Hexagonal DyAuPb from first principles

DyAuPb was modelled from PrAuSn (P63/mmc) by replacing Sn by Pb, then replacing Pr by Dy.

How was it computed?
The geometry is from PBE (VASP, 520 eV cutoff) under symmetry constraints. Values from the machine-learned potential PET-OMat-S follow a separate relaxation.

Computing times, on virtual CPUs of a shared server
Method | k-points | One run
PBE (VASP) | 8×8×5 | 3.8 min on 12 CPUs
PET-OMat-S | n/a | under 1 s on 1 CPU
One run is the wall time to compute the 6-atom cell from scratch, at fixed geometry with those k-points, plus any analysis of its bands, orbitals and charges, which differs between methods.

A machine-learned potential finds that this structure, once disturbed, distorts and gains at least 99 meV per atom. The density of states is a broadened average over interpolated bands, and can be 20% or more from the value at the Fermi level itself. PBE: Without U the 4f levels lie too near the Fermi level. The spins were started parallel, and another order may lie lower.

What does the calculation predict?
Formation energy (eV/atom): PBE gives −0.565, PET-OMat-S gives −0.514
Spin moment per atom (μB): PBE gives 1.55
Volume per atom (Å³): PBE gives 25.51, PET-OMat-S gives 24.52
Bulk modulus (GPa): PET-OMat-S gives 67
Density of states at E_F (states/eV per atom): PBE gives 2.16

It has no band gap in PBE, and the states at the Fermi level are mainly Dy f.

What is known of its stability?
At 0 K, PET-OMat-S finds it unstable, with imaginary vibration at the zone centre (down to 70i cm⁻¹).

Where are the atoms?
The crystal is hexagonal (P63/mmc). Its primitive cell in POSCAR format:
DyAuPb
1.0
4.9173 0 0
-2.4586 4.2585 0
0 0 7.3089
Pb Dy Au
2 2 2
Direct
0.6667 0.3333 0.75
0.3333 0.6667 0.25
0 0 0.5
0 0 0
0.6667 0.3333 0.25
0.3333 0.6667 0.75